Relaxed structures: V5Ir

Hydrostatic pressure was applied to V5Ir. The atoms and the lattice relaxed at each pressure.

V5Ir (Cmmm), relaxed in rVV10 (Quantum ESPRESSO):
{"group": "Cmmm", "cell": {"a": 4.323, "b": 12.666, "c": 2.99}, "sites": [["Ir", "2c", 0, 0.5, 0.5], ["V", "2a", 0, 0, 0], ["V", "4i", 0, 0.3291, 0], ["V", "4j", 0, 0.1658, 0.5]]}

V5Ir (Cmmm), relaxed in BEEF-vdW (VASP):
{"group": "Cmmm", "cell": {"a": 4.31, "b": 12.618, "c": 2.977}, "sites": [["Ir", "2c", 0, 0.5, 0.5], ["V", "2a", 0, 0, 0], ["V", "4i", 0, 0.3292, 0], ["V", "4j", 0, 0.1658, 0.5]]}

V5Ir (Cmmm), at 2 GPa, relaxed in r2SCAN (VASP):
{"group": "Cmmm", "cell": {"a": 4.289, "b": 12.496, "c": 2.95}, "sites": [["Ir", "2c", 0, 0.5, 0.5], ["V", "2a", 0, 0, 0], ["V", "4i", 0, 0.3293, 0], ["V", "4j", 0, 0.1658, 0.5]]}

V5Ir (Cmmm), at 2 GPa, relaxed in PBEsol (VASP):
{"group": "Cmmm", "cell": {"a": 4.249, "b": 12.421, "c": 2.931}, "sites": [["Ir", "2c", 0, 0.5, 0.5], ["V", "2a", 0, 0, 0], ["V", "4i", 0, 0.3291, 0], ["V", "4j", 0, 0.1657, 0.5]]}

V5Ir (Cmmm), at 4 GPa, relaxed in r2SCAN (VASP):
{"group": "Cmmm", "cell": {"a": 4.278, "b": 12.463, "c": 2.942}, "sites": [["Ir", "2c", 0, 0.5, 0.5], ["V", "2a", 0, 0, 0], ["V", "4i", 0, 0.3292, 0], ["V", "4j", 0, 0.1658, 0.5]]}

V5Ir (Cmmm), at 4 GPa, relaxed in PBEsol (VASP):
{"group": "Cmmm", "cell": {"a": 4.238, "b": 12.387, "c": 2.924}, "sites": [["Ir", "2c", 0, 0.5, 0.5], ["V", "2a", 0, 0, 0], ["V", "4i", 0, 0.329, 0], ["V", "4j", 0, 0.1656, 0.5]]}

V5Ir (Cmmm), at 6 GPa, relaxed in r2SCAN (VASP):
{"group": "Cmmm", "cell": {"a": 4.266, "b": 12.431, "c": 2.934}, "sites": [["Ir", "2c", 0, 0.5, 0.5], ["V", "2a", 0, 0, 0], ["V", "4i", 0, 0.3291, 0], ["V", "4j", 0, 0.1658, 0.5]]}

V5Ir (Cmmm), at 6 GPa, relaxed in PBEsol (VASP):
{"group": "Cmmm", "cell": {"a": 4.227, "b": 12.355, "c": 2.916}, "sites": [["Ir", "2c", 0, 0.5, 0.5], ["V", "2a", 0, 0, 0], ["V", "4i", 0, 0.3289, 0], ["V", "4j", 0, 0.1656, 0.5]]}

V5Ir (Cmmm), at 8 GPa, relaxed in r2SCAN (VASP):
{"group": "Cmmm", "cell": {"a": 4.255, "b": 12.4, "c": 2.927}, "sites": [["Ir", "2c", 0, 0.5, 0.5], ["V", "2a", 0, 0, 0], ["V", "4i", 0, 0.329, 0], ["V", "4j", 0, 0.1657, 0.5]]}

V5Ir (Cmmm), at 8 GPa, relaxed in PBEsol (VASP):
{"group": "Cmmm", "cell": {"a": 4.217, "b": 12.324, "c": 2.909}, "sites": [["Ir", "2c", 0, 0.5, 0.5], ["V", "2a", 0, 0, 0], ["V", "4i", 0, 0.3288, 0], ["V", "4j", 0, 0.1656, 0.5]]}

V5Ir (Cmmm), at 8 GPa, relaxed in rVV10 (Quantum ESPRESSO):
{"group": "Cmmm", "cell": {"a": 4.274, "b": 12.521, "c": 2.956}, "sites": [["Ir", "2c", 0, 0.5, 0.5], ["V", "2a", 0, 0, 0], ["V", "4i", 0, 0.3287, 0], ["V", "4j", 0, 0.1657, 0.5]]}

V5Ir (Cmmm), at 8 GPa, relaxed in BEEF-vdW (VASP):
{"group": "Cmmm", "cell": {"a": 4.261, "b": 12.475, "c": 2.944}, "sites": [["Ir", "2c", 0, 0.5, 0.5], ["V", "2a", 0, 0, 0], ["V", "4i", 0, 0.3289, 0], ["V", "4j", 0, 0.1657, 0.5]]}
